Relaxed structures: Ag2TiTe3

In Ag2TiTe3, a fraction x of the Ti atoms was replaced by Si. Every composition used one cell of 12 atoms with 2 of these sites, and the atoms and the lattice relaxed.

Ag2TiTe3 (Cmc21), relaxed in HSE06 (VASP):
{"group": "Cmc2_1", "cell": {"a": 13.155, "b": 7.705, "c": 7.524}, "sites": [["Ag", "8b", 0.1656, 0.163, 0.4927], ["Te", "4a", 0, 0.3357, 0.6641], ["Te", "8b", 0.1571, 0.1789, 0.123], ["Ti", "4a", 0, 0.3467, 0.0206]]}

Ag2TiTe3 (Cmc21), relaxed in r2SCAN (VASP):
{"group": "Cmc2_1", "cell": {"a": 13.135, "b": 7.666, "c": 7.511}, "sites": [["Ag", "8b", 0.1661, 0.1645, 0.4919], ["Te", "4a", 0, 0.3318, 0.6633], ["Te", "8b", 0.1587, 0.1761, 0.1241], ["Ti", "4a", 0, 0.3466, 0.0209]]}

Ag4TiSiTe6 (Cm), relaxed in PBEsol (VASP):
{"group": "Cm", "cell": {"a": 7.497, "b": 12.939, "c": 7.345, "beta": 90.9}, "sites": [["Ag", "4b", 0.1576, 0.1649, 0.5125], ["Ag", "4b", 0.3294, 0.3394, 0.0002], ["Si", "2a", 0.1659, 0.5, 0.4659], ["Te", "2a", 0.1681, 0.5, 0.8183], ["Te", "2a", 0.3395, 0, 0.3596], ["Te", "4b", 0.1776, 0.1569, 0.8828], ["Te", "4b", 0.3194, 0.3376, 0.3704], ["Ti", "2a", 0.3586, 0, 0.9919]]}

Ag4TiSiTe6 (Cm), relaxed in r2SCAN (VASP):
{"group": "Cm", "cell": {"a": 7.644, "b": 13.119, "c": 7.401, "beta": 90.56}, "sites": [["Ag", "4b", 0.1573, 0.1644, 0.5099], ["Ag", "4b", 0.3312, 0.3402, 0.0005], ["Si", "2a", 0.1666, 0.5, 0.4684], ["Te", "2a", 0.1627, 0.5, 0.8191], ["Te", "2a", 0.348, 0, 0.3574], ["Te", "4b", 0.1785, 0.1572, 0.8834], ["Te", "4b", 0.318, 0.3403, 0.3736], ["Ti", "2a", 0.3527, 0, 0.988]]}

Ag2SiTe3 (Cmc21), relaxed in HSE06 (VASP):
{"group": "Cmc2_1", "cell": {"a": 13.229, "b": 7.713, "c": 7.195}, "sites": [["Ag", "8b", 0.1596, 0.1575, 0.4998], ["Si", "4a", 0, 0.3408, 0.0263], ["Te", "4a", 0, 0.3506, 0.6598], ["Te", "8b", 0.1574, 0.1881, 0.1153]]}

Ag2SiTe3 (Cmc21), relaxed in PBEsol (VASP):
{"group": "Cmc2_1", "cell": {"a": 13.028, "b": 7.578, "c": 7.149}, "sites": [["Ag", "8b", 0.1602, 0.1623, 0.4988], ["Si", "4a", 0, 0.3376, 0.0258], ["Te", "4a", 0, 0.3449, 0.6563], ["Te", "8b", 0.1605, 0.1811, 0.1182]]}

Ag2SiTe3 (Cmc21), relaxed in LDA (SIESTA):
{"group": "Cmc2_1", "cell": {"a": 12.816, "b": 7.528, "c": 7.105}, "sites": [["Ag", "8b", 0.1572, 0.164, 0.4964], ["Si", "4a", 0, 0.3326, 0.0287], ["Te", "4a", 0, 0.3487, 0.6589], ["Te", "8b", 0.1634, 0.1765, 0.1178]]}
